Relaxed structures: La2P

Biaxial strain was applied to La2P in the (001) plane. Positive strain is tensile. The atoms and the rest of the lattice relaxed, so that the only stress is the imposed one.

La2P (I4/mmm), relaxed in LDA (CP2K):
{"group": "I4/mmm", "cell": {"a": 4.337, "c": 16.729}, "sites": [["La", "4c", 0, 0.5, 0], ["La", "4e", 0, 0, 0.3189], ["P", "4e", 0, 0, 0.1363]]}

La2P (I4/mmm), -0.75% biaxial strain in the (001) plane, relaxed in r2SCAN (VASP):
{"group": "I4/mmm", "cell": {"a": 4.359, "c": 17.133}, "sites": [["La", "4c", 0, 0.5, 0], ["La", "4e", 0, 0, 0.3189], ["P", "4e", 0, 0, 0.1368]]}

La2P (I4/mmm), -0.75% biaxial strain in the (001) plane, relaxed in PBEsol (VASP):
{"group": "I4/mmm", "cell": {"a": 4.289, "c": 16.808}, "sites": [["La", "4c", 0, 0.5, 0], ["La", "4e", 0, 0, 0.3189], ["P", "4e", 0, 0, 0.1359]]}

La2P (I4/mmm), -0.75% biaxial strain in the (001) plane, relaxed in LDA (CP2K):
{"group": "I4/mmm", "cell": {"a": 4.304, "c": 16.81}, "sites": [["La", "4c", 0, 0.5, 0], ["La", "4e", 0, 0, 0.3187], ["P", "4e", 0, 0, 0.1364]]}

La2P (I4/mmm), -1.5% biaxial strain in the (001) plane, relaxed in r2SCAN (VASP):
{"group": "I4/mmm", "cell": {"a": 4.326, "c": 17.209}, "sites": [["La", "4c", 0, 0.5, 0], ["La", "4e", 0, 0, 0.3187], ["P", "4e", 0, 0, 0.1368]]}

La2P (I4/mmm), -1.5% biaxial strain in the (001) plane, relaxed in PBEsol (VASP):
{"group": "I4/mmm", "cell": {"a": 4.257, "c": 16.892}, "sites": [["La", "4c", 0, 0.5, 0], ["La", "4e", 0, 0, 0.3186], ["P", "4e", 0, 0, 0.1358]]}

La2P (I4/mmm), -1.5% biaxial strain in the (001) plane, relaxed in LDA (CP2K):
{"group": "I4/mmm", "cell": {"a": 4.272, "c": 16.888}, "sites": [["La", "4c", 0, 0.5, 0], ["La", "4e", 0, 0, 0.3184], ["P", "4e", 0, 0, 0.1363]]}

La2P (I4/mmm), -2.25% biaxial strain in the (001) plane, relaxed in r2SCAN (VASP):
{"group": "I4/mmm", "cell": {"a": 4.293, "c": 17.283}, "sites": [["La", "4c", 0, 0.5, 0], ["La", "4e", 0, 0, 0.3184], ["P", "4e", 0, 0, 0.1367]]}

La2P (I4/mmm), -2.25% biaxial strain in the (001) plane, relaxed in PBEsol (VASP):
{"group": "I4/mmm", "cell": {"a": 4.224, "c": 16.977}, "sites": [["La", "4c", 0, 0.5, 0], ["La", "4e", 0, 0, 0.3181], ["P", "4e", 0, 0, 0.1355]]}

La2P (I4/mmm), -2.25% biaxial strain in the (001) plane, relaxed in LDA (CP2K):
{"group": "I4/mmm", "cell": {"a": 4.239, "c": 16.967}, "sites": [["La", "4c", 0, 0.5, 0], ["La", "4e", 0, 0, 0.3181], ["P", "4e", 0, 0, 0.1361]]}

La2P (I4/mmm), -2.25% biaxial strain in the (001) plane, other dimensions held, relaxed in r2SCAN (VASP):
{"group": "I4/mmm", "cell": {"a": 4.293, "c": 17.052}, "sites": [["La", "4c", 0, 0.5, 0], ["La", "4e", 0, 0, 0.3185], ["P", "4e", 0, 0, 0.1368]]}

La2P (I4/mmm), -2.25% biaxial strain in the (001) plane, other dimensions held, relaxed in PBEsol (VASP):
{"group": "I4/mmm", "cell": {"a": 4.224, "c": 16.724}, "sites": [["La", "4c", 0, 0.5, 0], ["La", "4e", 0, 0, 0.3184], ["P", "4e", 0, 0, 0.1358]]}

La2P (I4/mmm), -2.25% biaxial strain in the (001) plane, other dimensions held, relaxed in LDA (CP2K):
{"group": "I4/mmm", "cell": {"a": 4.239, "c": 16.731}, "sites": [["La", "4c", 0, 0.5, 0], ["La", "4e", 0, 0, 0.3183], ["P", "4e", 0, 0, 0.1363]]}
